Trigonal Ga4AlIn3Sb8 from first principles

This crystal was modelled from GaAlSb2 (R3m) by replacing 75% of the Al by In in an ordered pattern.

How was it computed?
Structure relaxed by LDA in a DFT program. Also run on that structure: the hybrid HSE06 and r2SCAN. Relaxed separately: the machine-learned potential SevenNet-l3i5.

Computing times, on virtual CPUs of a shared Intel Xeon (Granite Rapids) server
Method | k-points | One run
LDA | 4×4×4 | 3 min on 2 CPUs
r2SCAN | 4×4×4 | 2.5 min on 1 CPU
HSE06 | 2×2×2 | 6.3 min on 2 CPUs
SevenNet-l3i5 | n/a | under 1 s on 1 CPU
One run is the wall time to compute the 16-atom cell from scratch, at fixed geometry with those k-points, plus any analysis of its bands, orbitals and charges, which differs between methods.

Where are the atoms?
The crystal is trigonal, R3m (No. 160, hexagonal axes), with a = 8.774 Å, c = 21.560 Å. Its sites are In 9b (0.3322, 0.1661, 0.1662); Al 3a (0, 0, 0.4994); Ga 9b (0.0001, 0.5000, 0.0000), 3a (0, 0, 0.0005); Sb 9b (0.3334, 0.1667, 0.0376), 3a (0, 0, 0.3742), 9b (0.1722, 0.3444, 0.2115), 3a (0, 0, 0.8799). Al has 4 Sb at 2.64 to 2.70 Å; In has 4 Sb at 2.74 to 2.77 Å; Ga has 4 Sb at 2.60 to 2.68 Å.

What does the calculation predict?
Property | Method and value
Band gap (eV) | LDA gives 0.00, HSE06 gives 0.57, r2SCAN gives 0.20
Formation energy (eV/atom) | LDA gives −0.092, SevenNet-l3i5 gives −0.122
Volume per atom (Å³) | LDA gives 29.95, SevenNet-l3i5 gives 32.43
Bulk modulus (GPa) | SevenNet-l3i5 gives 33

It has no band gap in LDA.

What is known of its stability?
At 0 K, SevenNet-l3i5 finds no imaginary vibration at the zone centre.